Relaxed structures: CoZnTe2

A uniaxial stress strained CoZnTe2 along [1-100]. Positive strain is tensile. Indices refer to the conventional cell of the ordered crystal (R3m). On the cubic axes of the simpler crystal in which Co and Zn aren't told apart, [1-100] is of the type <211>. The atoms and the rest of the lattice relaxed, so that the only stress is the imposed one.

CoZnTe2 (R3m), -3% uniaxial strain along [1-100], spin-polarized, relaxed in PBEsol (VASP):
{"group": "Cm", "cell": {"a": 6.95, "b": 4.199, "c": 7.138, "beta": 107.82}, "sites": [["Co", "2a", 0.0008, 0.5, 0.4931], ["Te", "2a", 0.1159, 0.5, 0.8564], ["Te", "2a", 0.1296, 0, 0.3934], ["Zn", "2a", 0.0037, 0, 0.0071]]}

CoZnTe2 (R3m), -1.5% uniaxial strain along [1-100], spin-polarized, relaxed in PBEsol (VASP):
{"group": "Cm", "cell": {"a": 7.059, "b": 4.168, "c": 7.151, "beta": 108.71}, "sites": [["Co", "2a", 0.4989, 0, 0.4924], ["Te", "2a", 0.1177, 0.5, 0.8572], ["Te", "2a", 0.1305, 0, 0.3942], ["Zn", "2a", 0.0029, 0, 0.0062]]}

CoZnTe2 (R3m), +1.5% uniaxial strain along [1-100], spin-polarized, relaxed in PBEsol (VASP):
{"group": "Cm", "cell": {"a": 7.274, "b": 4.107, "c": 7.174, "beta": 110.19}, "sites": [["Co", "2a", 0.0041, 0.5, 0.5089], ["Te", "2a", 0.367, 0.5, 0.6044], ["Te", "2a", 0.3794, 0, 0.1414], ["Zn", "2a", 0.4995, 0.5, 0.9953]]}

CoZnTe2 (R3m), +3% uniaxial strain along [1-100], spin-polarized, relaxed in PBEsol (VASP):
{"group": "Cm", "cell": {"a": 7.381, "b": 4.076, "c": 7.191, "beta": 110.92}, "sites": [["Co", "2a", 0.0057, 0.5, 0.5096], ["Te", "2a", 0.3661, 0.5, 0.6037], ["Te", "2a", 0.3779, 0, 0.1409], ["Zn", "2a", 0.0003, 0, 0.9958]]}

CoZnTe2 (R3m), +3% uniaxial strain along [1-100], other dimensions held, spin-polarized, relaxed in PBEsol (VASP):
{"group": "Cm", "cell": {"a": 7.381, "b": 4.137, "c": 7.187, "beta": 110.02}, "sites": [["Co", "2a", 0.0041, 0.5, 0.509], ["Te", "2a", 0.3657, 0.5, 0.6042], ["Te", "2a", 0.3787, 0, 0.1402], ["Zn", "2a", 0.0015, 0, 0.9967]]}
